Relaxed structures from a DFT study of P on Hf's site in HfO2 (P42/nmc)

They can include metastable forms and reference structures, such as a clean host or a free molecule. Learned potentials proposed many of the starting structures, and made any amorphous part.

A periodic cell (Hf19O40P, net moment 1 μB), relaxed in DD-RSH-CAM:
60
Lattice="3.5764 7.1528 -5.2019 3.5764 7.1528 5.2019 7.1528 -3.5764 -5.2019" pbc="T T T"
O 9.962 2.806 -8.034
O 8.038 4.465 -7.524
Hf 6.244 4.427 -6.572
Hf 9.892 4.518 -6.423
O 9.811 2.636 -5.478
O 6.282 2.745 -5.466
O 6.236 6.142 -5.436
O 9.811 6.365 -5.448
O 13.46 9.844 -5.433
O 4.341 4.373 -4.979
O 7.954 0.916 -4.934
O 8.175 4.468 -4.933
O 7.892 8.029 -4.861
O 11.786 8.031 -4.933
Hf 7.927 -0.903 -3.958
Hf 8.185 9.835 -3.961
Hf 4.532 2.584 -3.892
Hf 8.092 2.677 -3.921
Hf 4.54 6.099 -3.927
Hf 7.992 6.208 -3.928
Hf 11.741 9.819 -3.852
Hf 11.5 6.282 -3.829
O 2.664 2.669 -3.085
O 6.272 9.709 -3.046
O 6.2 -0.931 -2.866
O 6.309 2.583 -2.887
O 6.268 6.064 -2.873
O 9.907 9.813 -2.899
O 9.859 2.6 -2.818
O 9.703 6.461 -2.819
O 4.484 4.394 -2.363
O 8.047 11.51 -2.394
O 8.083 0.783 -2.349
O 4.421 0.911 -2.272
O 8.075 4.418 -2.33
O 11.655 8.089 -2.333
O 4.635 8.393 -2.151
O 7.913 8.355 -2.197
P 6.278 8.647 -1.814
Hf 6.267 0.907 -1.388
Hf 9.803 4.438 -1.27
Hf 2.71 4.452 -1.33
Hf 6.266 4.56 -1.264
Hf 6.272 11.71 -1.306
Hf 2.624 0.847 -1.22
Hf 9.817 8.042 -1.215
O 6.314 9.666 -0.627
O 2.568 2.696 -0.387
O 6.229 2.65 -0.276
O 9.995 6.187 -0.295
O 6.24 6.137 -0.046
O 4.401 4.439 0.212
O 8.111 4.444 0.274
O 1.003 0.805 0.399
O 8.355 7.963 0.389
O 4.156 8.069 0.427
Hf 4.493 6.253 1.222
Hf 7.919 6.227 1.342
O 6.178 6.296 2.447
O 4.417 8.16 2.954

A periodic cell (Hf19O40P, charge -1), relaxed in DD-RSH-CAM:
60
Lattice="3.5764 7.1528 -5.2019 3.5764 7.1528 5.2019 7.1528 -3.5764 -5.2019" pbc="T T T"
O 10.011 2.755 -7.995
O 8.186 4.5 -7.547
Hf 6.369 4.456 -6.62
Hf 9.856 4.513 -6.335
O 6.358 2.736 -5.561
O 9.673 2.684 -5.488
O 6.112 6.12 -5.461
O 9.824 6.398 -5.44
O 13.483 9.835 -5.415
O 11.619 8.177 -4.97
O 8.017 0.916 -4.934
O 4.235 4.28 -4.915
O 8.123 4.567 -4.938
O 7.807 7.997 -4.944
O 4.544 7.964 -4.709
Hf 8.092 2.743 -3.966
Hf 4.548 6.059 -3.968
Hf 11.562 6.347 -3.986
Hf 8.204 9.774 -3.969
Hf 7.999 -0.882 -3.939
Hf 4.488 2.562 -3.808
Hf 8.078 6.338 -3.795
Hf 11.827 9.884 -3.822
O 9.961 10.159 -3.055
O 6.319 2.569 -2.951
O 6.205 -0.757 -2.915
O 6.265 6.061 -2.889
O 6.352 9.685 -2.88
O 9.799 2.607 -2.836
O 9.905 6.061 -2.828
O 8.487 8.108 -2.608
O 8.116 0.777 -2.366
O 11.623 8.129 -2.377
O 4.431 0.986 -2.297
O 4.461 4.336 -2.308
O 8.042 4.394 -2.328
O 8.075 11.654 -2.302
O 4.502 8.476 -2.108
P 6.022 8.625 -1.622
Hf 6.313 0.922 -1.438
Hf 9.823 4.439 -1.328
Hf 6.261 4.548 -1.295
Hf 6.293 11.732 -1.32
Hf 2.663 0.821 -1.216
Hf 2.685 4.471 -1.245
Hf 9.878 8.014 -1.199
O 5.928 9.785 -0.514
O 2.474 2.666 -0.36
O 6.034 2.684 -0.387
O 9.972 6.189 -0.27
O 6.186 6.044 -0.012
O 8.14 4.438 0.225
O 4.195 4.453 0.333
O 8.275 8.025 0.3
O 4.172 8.025 0.474
Hf 8.011 6.239 1.242
Hf 4.561 6.24 1.382
O 6.17 9.743 2.183
O 6.363 6.254 2.433
O 4.478 7.764 3.031

A periodic cell (Hf19O40P, charge -3), relaxed in DD-RSH-CAM:
60
Lattice="3.5764 7.1528 -5.2019 3.5764 7.1528 5.2019 7.1528 -3.5764 -5.2019" pbc="T T T"
O 9.837 2.402 -8.17
O 8.098 4.607 -7.469
Hf 9.871 4.531 -6.518
Hf 6.333 4.511 -6.377
O 9.382 2.717 -5.697
O 9.591 6.34 -5.553
O 13.57 9.732 -5.57
O 6.204 2.643 -5.492
O 6.257 6.379 -5.405
O 7.996 8.2 -5.037
O 7.993 0.852 -4.885
O 11.043 4.412 -4.876
O 4.606 4.483 -4.893
O 11.521 7.942 -4.94
O 7.844 4.523 -4.785
Hf 8.116 -0.947 -3.903
Hf 8.131 2.684 -3.906
Hf 11.617 6.115 -3.86
Hf 4.495 6.346 -3.913
Hf 8.016 6.441 -3.942
Hf 11.635 9.684 -3.919
Hf 8.106 9.925 -3.874
Hf 4.479 2.769 -3.808
O 9.959 2.623 -3
O 6.321 -0.676 -2.889
O 6.27 2.677 -2.899
O 6.273 6.02 -2.897
O 9.783 6.033 -2.915
O 9.931 10.019 -2.877
O 6.291 10.058 -2.942
O 2.636 2.756 -2.813
O 4.257 8.014 -2.577
O 8.263 8.108 -2.597
O 4.477 1.035 -2.373
O 11.498 7.962 -2.355
O 8.091 1.058 -2.274
O 4.434 4.316 -2.286
O 8.165 11.662 -2.321
O 8.082 4.194 -2.157
Hf 6.238 4.478 -1.419
Hf 6.344 11.608 -1.431
Hf 2.74 0.947 -1.331
Hf 6.274 0.96 -1.342
Hf 9.865 4.442 -1.288
Hf 2.597 4.474 -1.286
Hf 9.771 8.051 -1.309
O 2.573 2.686 -0.275
O 9.731 6.278 -0.318
P 6.375 8.151 -0.272
O 6.293 2.761 -0.234
O 6.307 9.862 -0.18
O 6.452 5.823 0.047
O 0.861 0.922 0.163
O 7.995 8.052 0.231
O 4.248 4.584 0.262
O 8.505 4.329 0.471
Hf 4.72 6.354 1.325
Hf 8.113 6.099 1.353
O 6.376 6.288 2.519
O 4.531 8.025 2.832

A periodic cell (Hf19O40P, net moment 1 μB), relaxed in DD-RSH-CAM:
60
Lattice="3.5764 7.1528 -5.2019 3.5764 7.1528 5.2019 7.1528 -3.5764 -5.2019" pbc="T T T"
O 9.895 2.864 -8.02
O 10.001 5.919 -8.043
O 7.976 4.433 -7.54
Hf 6.232 4.452 -6.496
Hf 9.8 4.468 -6.397
O 6.366 6.252 -5.618
O 6.331 2.724 -5.466
O 9.73 6.334 -5.487
O 9.785 2.622 -5.419
O 13.389 9.819 -5.394
O 4.515 4.476 -5.036
O 8.175 4.457 -4.951
O 7.936 0.879 -4.947
O 11.507 8.116 -4.904
O 7.976 8.133 -4.831
Hf 4.391 2.694 -3.967
Hf 8.067 6.274 -3.967
Hf 8.041 10.01 -3.982
Hf 8.13 -0.871 -3.928
Hf 8.015 2.689 -3.882
Hf 4.477 6.205 -3.935
Hf 11.645 6.311 -3.912
Hf 11.601 9.886 -3.84
O 6.274 5.77 -3.148
O 6.217 2.758 -2.851
O 9.799 6.479 -2.851
O 6.296 10.124 -2.931
O 2.674 2.523 -2.828
O 9.81 2.617 -2.832
O 9.719 9.663 -2.832
O 4.356 4.425 -2.416
O 8.112 11.707 -2.398
O 4.565 0.767 -2.264
O 7.971 0.906 -2.328
O 8.127 4.404 -2.328
O 11.692 8.116 -2.336
O 4.97 7.841 -2.248
O 7.627 7.794 -2.203
Hf 6.244 4.454 -1.451
P 6.282 7.75 -1.409
Hf 2.707 0.914 -1.329
Hf 2.684 4.509 -1.298
Hf 6.264 11.579 -1.336
Hf 6.282 0.988 -1.2
Hf 9.816 4.404 -1.243
Hf 9.842 8.015 -1.227
O 6.235 6.425 -0.606
O 2.702 2.752 -0.275
O 6.21 2.753 -0.241
O 9.888 6.176 -0.246
O 6.216 10.002 -0.088
O 4.575 4.604 0.179
O 1.028 0.869 0.339
O 7.957 4.519 0.276
O 8.337 8.037 0.372
O 4.172 8.105 0.355
Hf 4.405 6.341 1.334
Hf 8.201 6.259 1.378
O 6.287 6.408 2.109
O 4.413 8.014 2.934

A periodic cell (Hf19O40P, charge -2, net moment 1 μB), relaxed in DD-RSH-CAM:
60
Lattice="3.5764 7.1528 -5.2019 3.5764 7.1528 5.2019 7.1528 -3.5764 -5.2019" pbc="T T T"
O 10.036 2.727 -7.993
O 8.234 4.472 -7.608
Hf 6.387 4.436 -6.701
Hf 9.848 4.561 -6.299
O 6.494 2.696 -5.724
O 9.617 2.696 -5.537
O 6.037 6.025 -5.472
O 9.896 6.444 -5.43
O 13.529 9.9 -5.398
O 8.05 0.837 -4.981
O 8.139 4.64 -4.973
O 11.649 8.245 -5.013
O 7.797 7.89 -4.924
O 4.786 7.961 -4.562
Hf 8.046 2.762 -4.081
Hf 8.15 9.758 -4.103
Hf 4.545 6.019 -3.978
Hf 11.545 6.425 -4.018
Hf 8.007 -0.89 -3.873
Hf 11.83 9.895 -3.792
Hf 4.395 2.555 -3.747
Hf 8.065 6.339 -3.617
O 9.921 10.342 -3.249
O 6.294 2.427 -3.101
O 6.172 -0.752 -2.887
O 2.518 2.701 -2.937
O 9.742 2.616 -2.849
O 6.213 6.094 -2.829
O 9.959 6.086 -2.764
O 6.394 9.737 -2.806
O 8.585 8.225 -2.687
O 7.941 4.296 -2.47
O 8.125 0.722 -2.361
O 11.576 8.19 -2.417
O 4.364 1.045 -2.262
O 4.487 4.307 -2.338
O 8.059 11.762 -2.282
O 4.522 8.523 -2.029
P 6.054 8.653 -1.591
Hf 6.283 0.927 -1.498
Hf 9.68 4.43 -1.412
Hf 2.681 4.453 -1.265
Hf 6.285 11.761 -1.31
Hf 6.252 4.647 -1.241
Hf 9.838 7.866 -1.186
Hf 2.631 0.747 -1.119
O 5.931 2.685 -0.519
O 5.953 9.774 -0.438
O 2.664 2.664 -0.285
O 10.046 6.047 -0.153
O 6.161 6.148 0.041
O 8.044 4.387 0.121
O 4.234 4.546 0.288
O 8.322 8.041 0.31
O 7.775 11.385 0.279
O 4.123 8.05 0.553
Hf 8.016 6.21 1.141
Hf 4.571 6.269 1.462
O 6.415 6.276 2.45
O 4.439 7.722 3.136

A periodic cell (Hf19O40P, charge -3), relaxed in DD-RSH-CAM:
60
Lattice="3.5764 7.1528 -5.2019 3.5764 7.1528 5.2019 7.1528 -3.5764 -5.2019" pbc="T T T"
O 9.781 2.153 -8.322
O 8.227 4.44 -7.644
Hf 6.328 4.534 -6.491
Hf 9.784 4.671 -6.386
O 6.558 2.689 -5.72
O 9.445 2.749 -5.697
O 13.684 9.819 -5.562
O 6.214 6.305 -5.392
O 9.793 6.486 -5.396
O 11.509 8.243 -5.061
O 8.019 0.846 -4.971
O 8.07 4.645 -4.972
O 7.906 8.113 -4.992
O 4.745 4.323 -4.909
O 4.654 8.071 -4.431
Hf 8.038 2.753 -4.042
Hf 11.56 6.513 -3.962
Hf 8.05 9.87 -3.993
Hf 4.531 6.124 -3.873
Hf 8.033 6.436 -3.877
Hf 11.597 9.894 -3.857
Hf 8.177 -0.765 -3.79
Hf 4.289 2.629 -3.797
O 6.231 2.47 -3.097
O 9.858 2.807 -3.088
O 9.798 10.309 -3.06
O 9.825 5.929 -2.932
O 6.342 6.009 -2.867
O 6.404 10.154 -2.876
O 6.301 -0.82 -2.826
O 2.483 2.651 -2.745
O 8.397 8.117 -2.606
O 8.119 1 -2.372
O 11.389 8.028 -2.444
O 4.406 1.05 -2.287
O 7.939 4.177 -2.321
O 4.455 4.266 -2.295
O 8.092 11.923 -2.22
O 4.248 7.113 -1.93
Hf 6.286 1.046 -1.457
Hf 9.747 4.355 -1.457
Hf 2.605 4.532 -1.318
Hf 6.209 4.611 -1.286
P 5.224 8.273 -1.263
Hf 6.299 11.602 -1.292
Hf 2.691 0.938 -1.199
Hf 9.757 7.977 -1.165
O 6.063 2.767 -0.388
O 9.856 6.122 -0.302
O 2.627 2.728 -0.224
O 6.317 6.077 0.05
O 6.208 10.092 0.021
O 8.174 4.378 0.168
O 4.242 4.616 0.277
O 8.27 8.044 0.348
O 4.444 8.085 0.319
Hf 8.113 6.183 1.201
Hf 4.679 6.249 1.487
O 6.484 6.257 2.49
O 4.52 7.795 3.057
